Trigonal InGa6As2Sb5 from first principles

The starting structure is that of GaSb (F-43m), with 2/7 of the Sb replaced by As and 1/7 of the Ga replaced by In in one ordered arrangement.

How was it computed?
Structure relaxed by PBEsol in the program VASP. Relaxed separately: the machine-learned potential PET-MAD-S 1.6.

Computing times, on virtual CPUs of a shared server
Method | k-points | One run
PBEsol (VASP) | 6×6×6 | 3.3 min on 4 CPUs
SCAN (VASP) | 6×6×6 | 12 min on 16 CPUs
PET-MAD-S 1.6 | n/a | under 1 s on 1 CPU
One run is the wall time to compute the 14-atom cell from scratch, at fixed geometry with those k-points, plus any analysis of its bands, orbitals and charges, which differs between methods.

What does the calculation predict?
Property | Method and value
Formation energy (eV/atom) | PBEsol gives −0.123, PET-MAD-S 1.6 gives −0.254
Bulk modulus (GPa) | PET-MAD-S 1.6 gives 51

What is known of its stability?
At 0 K, PET-MAD-S 1.6 finds no imaginary vibration in a supercell of 56 atoms.

Where are the atoms?
data_InGa6As2Sb5
_symmetry_space_group_name_H-M 'R3m'
_symmetry_Int_Tables_number 160
_cell_length_a 4.277
_cell_length_b 4.277
_cell_length_c 73.425
_cell_angle_alpha 90
_cell_angle_beta 90
_cell_angle_gamma 120
loop_
_atom_site_label
_atom_site_fract_x
_atom_site_fract_y
_atom_site_fract_z
Ga1 0 0 0.9956
Ga2 0 0 0.2804
Ga3 0 0 0.5708
Ga4 0 0 0.8613
Ga5 0 0 0.1465
Ga6 0 0 0.4315
As1 0 0 0.6044
As2 0 0 0.8947
In1 0 0 0.7144
Sb1 0 0 0.3167
Sb2 0 0 0.1823
Sb3 0 0 0.4674
Sb4 0 0 0.7524
Sb5 0 0 0.0315

In has 4 Sb at 2.74 to 2.80 Å.